Orthorhombic AuAgIn2 from first principles

This crystal was derived from AuCuSn2 (Pmma; itself made from SnCu by substitution) by replacing Cu by Ag, then replacing Sn by In.

How was it computed?
Structure relaxed by PBEsol in the program VASP.

Computing times, on virtual CPUs of a shared server
Method | k-points | One run
PBEsol (VASP) | 6×8×5 | 2.8 min on 2 CPUs
LAK (VASP) | 6×8×5 | 4.2 min on 4 CPUs
One run is the wall time to compute the 8-atom cell from scratch, at fixed geometry with those k-points, plus any analysis of its bands, orbitals and charges, which differs between methods.

The density of states is a broadened average over interpolated bands, and can be 20% or more from the value at the Fermi level itself.

What does the calculation predict?
Method | Formation energy (eV/atom) | Volume per atom (Å³) | Density of states within 0.4 eV of E_F (states/eV per atom)
PBEsol | −0.107 | 21.91 | 0.38

It has no band gap in PBEsol. The machine-learned potential MACE-MPA-0 has no result, as it relaxes the crystal to another structure.

Where are the atoms?
{"space_group": "Pmma (No. 51)", "abc_angstrom": [5.64, 4.421, 7.029], "angles": [90, 90, 90], "sites": [["Ag", "2d", 0, 0.5, 0.5], ["In", "2e", 0.25, 0, 0.6492], ["In", "2f", 0.25, 0.5, 0.1494], ["Au", "2a", 0, 0, 0]]}